Relaxed structures: TiTaSb

Films of TiTaSb with (100) faces were cut to different thicknesses. Each has the bulk's composition, and bare surfaces. Indices refer to the conventional cell of the ordered crystal (I4/mmm). The in-plane lattice was held at the bulk's, and all atoms relaxed.

TiTaSb (I4/mmm), relaxed in PBEsol:
{"group": "I4/mmm", "cell": {"a": 3.994, "c": 14.265}, "sites": [["Sb", "4e", 0, 0, 0.3522], ["Ta", "4c", 0, 0.5, 0], ["Ti", "4e", 0, 0, 0.1585]]}

TiTaSb (I4/mmm), relaxed in r2SCAN+SOC:
{"group": "I4/mmm", "cell": {"a": 4.037, "c": 14.307}, "sites": [["Sb", "4e", 0, 0, 0.3525], ["Ta", "4c", 0, 0.5, 0], ["Ti", "4e", 0, 0, 0.1573]]}

The (100) surface of TiTaSb (I4/mmm), 4.0 Å film, relaxed in r2SCAN:
12
Lattice="14.3283 0 0 0 4.0349 0 0 0 14.9967" pbc="T T F"
Sb 2.165 2.017 6.048
Sb 12.163 2.017 6.048
Ta 0 0 6.324
Ta 7.164 0 6.821
Ti 4.98 2.017 6.99
Ti 9.348 2.017 6.99
Ti 2.184 0 8.007
Ti 12.144 0 8.007
Ta 0 2.017 8.175
Ta 7.164 2.017 8.673
Sb 4.999 0 8.949
Sb 9.329 0 8.949

The (100) surface of TiTaSb (I4/mmm), 4.0 Å film, relaxed in PBEsol:
12
Lattice="14.2664 0 0 0 3.994 0 0 0 14.9967" pbc="T T F"
Sb 2.161 1.997 6.046
Sb 12.105 1.997 6.046
Ta 0 0 6.313
Ta 7.133 0 6.84
Ti 4.956 1.997 7.004
Ti 9.311 1.997 7.004
Ti 2.178 0 7.992
Ti 12.089 0 7.992
Ta 0 1.997 8.157
Ta 7.133 1.997 8.684
Sb 4.972 0 8.951
Sb 9.295 0 8.951

The (100) surface of TiTaSb (I4/mmm), 4.0 Å film, relaxed in r2SCAN+SOC:
12
Lattice="14.307 0 0 0 4.0373 0 0 0 14.9967" pbc="T T F"
Sb 2.159 2.019 6.051
Sb 12.148 2.019 6.051
Ta 0 0 6.319
Ta 7.154 0 6.82
Ti 4.98 2.019 6.984
Ti 9.327 2.019 6.984
Ti 2.173 0 8.013
Ti 12.134 0 8.013
Ta 0 2.019 8.177
Ta 7.154 2.019 8.678
Sb 4.994 0 8.945
Sb 9.313 0 8.945

The (100) surface of TiTaSb (I4/mmm), 6.0 Å film, relaxed in r2SCAN:
18
Lattice="14.3283 0 0 0 4.0349 0 0 0 16.9934" pbc="T T F"
Sb 2.107 2.017 6.391
Sb 12.222 2.017 6.391
Ta 7.164 0 6.569
Ti 4.982 2.017 6.622
Ti 9.346 2.017 6.622
Ta 0 0 6.721
Ti 2.285 0 8.497
Sb 5.017 0 8.497
Sb 9.311 0 8.497
Ti 12.043 0 8.497
Ta 0 2.017 8.497
Ta 7.164 2.017 8.497
Ta 0 0 10.272
Ta 7.164 0 10.424
Ti 4.982 2.017 10.372
Ti 9.346 2.017 10.372
Sb 2.107 2.017 10.602
Sb 12.222 2.017 10.602

The (100) surface of TiTaSb (I4/mmm), 6.0 Å film, relaxed in PBEsol:
18
Lattice="14.2664 0 0 0 3.994 0 0 0 16.9934" pbc="T T F"
Sb 2.107 1.997 6.405
Sb 12.16 1.997 6.405
Ta 7.133 0 6.58
Ti 4.972 1.997 6.639
Ti 9.295 1.997 6.639
Ta 0 0 6.712
Ti 2.272 0 8.497
Sb 4.981 0 8.497
Sb 9.286 0 8.497
Ti 11.995 0 8.497
Ta 0 1.997 8.497
Ta 7.133 1.997 8.497
Ta 0 0 10.281
Ta 7.133 0 10.414
Ti 4.972 1.997 10.354
Ti 9.295 1.997 10.354
Sb 2.107 1.997 10.588
Sb 12.16 1.997 10.588

The (100) surface of TiTaSb (I4/mmm), 6.0 Å film, relaxed in r2SCAN+SOC:
18
Lattice="14.307 0 0 0 4.0373 0 0 0 16.9934" pbc="T T F"
Sb 2.103 2.019 6.391
Sb 12.205 2.019 6.391
Ta 7.154 0 6.563
Ti 4.981 2.019 6.622
Ti 9.326 2.019 6.622
Ta 0 0 6.717
Ti 2.282 0 8.497
Sb 5.013 0 8.497
Sb 9.294 0 8.497
Ti 12.025 0 8.497
Ta 0 2.019 8.497
Ta 7.154 2.019 8.497
Ta 0 0 10.276
Ta 7.154 0 10.43
Ti 4.981 2.019 10.372
Ti 9.326 2.019 10.372
Sb 2.103 2.019 10.602
Sb 12.205 2.019 10.602

The (100) surface of TiTaSb (I4/mmm), 8.0 Å film, relaxed in r2SCAN:
24
Lattice="14.3283 0 0 0 4.0349 0 0 0 18.9901" pbc="T T F"
Sb 2.12 2.017 6.172
Sb 12.209 2.017 6.172
Ta 0 0 6.476
Ta 7.164 0 6.831
Ti 4.953 2.017 6.868
Ti 9.375 2.017 6.868
Ti 2.313 0 8.227
Ti 12.016 0 8.227
Ta 0 2.017 8.285
Sb 5.031 0 8.747
Sb 9.298 0 8.747
Ta 7.164 2.017 8.773
Ta 0 0 10.217
Sb 2.133 2.017 10.244
Sb 12.195 2.017 10.244
Ta 7.164 0 10.705
Ti 4.851 2.017 10.763
Ti 9.477 2.017 10.763
Ti 2.211 0 12.122
Ti 12.117 0 12.122
Ta 0 2.017 12.16
Ta 7.164 2.017 12.514
Sb 5.045 0 12.818
Sb 9.284 0 12.818

The (100) surface of TiTaSb (I4/mmm), 8.0 Å film, relaxed in PBEsol:
24
Lattice="14.2664 0 0 0 3.994 0 0 0 18.9901" pbc="T T F"
Sb 2.119 1.997 6.15
Sb 12.148 1.997 6.15
Ta 0 0 6.428
Ta 7.133 0 6.885
Ti 4.927 1.997 6.955
Ti 9.34 1.997 6.955
Ti 2.314 0 8.191
Ti 11.952 0 8.191
Ta 0 1.997 8.234
Sb 5.005 0 8.814
Sb 9.262 0 8.814
Ta 7.133 1.997 8.821
Ta 0 0 10.17
Sb 2.129 1.997 10.176
Sb 12.138 1.997 10.176
Ta 7.133 0 10.756
Ti 4.819 1.997 10.799
Ti 9.448 1.997 10.799
Ti 2.207 0 12.035
Ti 12.06 0 12.035
Ta 0 1.997 12.105
Ta 7.133 1.997 12.562
Sb 5.015 0 12.84
Sb 9.252 0 12.84

The (100) surface of TiTaSb (I4/mmm), 8.0 Å film, relaxed in r2SCAN+SOC:
24
Lattice="14.307 0 0 0 4.0373 0 0 0 18.9901" pbc="T T F"
Sb 2.116 2.019 6.175
Sb 12.191 2.019 6.175
Ta 0 0 6.471
Ta 7.154 0 6.82
Ti 4.954 2.019 6.864
Ti 9.353 2.019 6.864
Ti 2.308 0 8.231
Ti 11.999 0 8.231
Ta 0 2.019 8.284
Sb 5.026 0 8.744
Sb 9.281 0 8.744
Ta 7.154 2.019 8.771
Ta 0 0 10.219
Sb 2.127 2.019 10.246
Sb 12.18 2.019 10.246
Ta 7.154 0 10.706
Ti 4.846 2.019 10.759
Ti 9.461 2.019 10.759
Ti 2.199 0 12.126
Ti 12.108 0 12.126
Ta 0 2.019 12.17
Ta 7.154 2.019 12.519
Sb 5.038 0 12.815
Sb 9.269 0 12.815
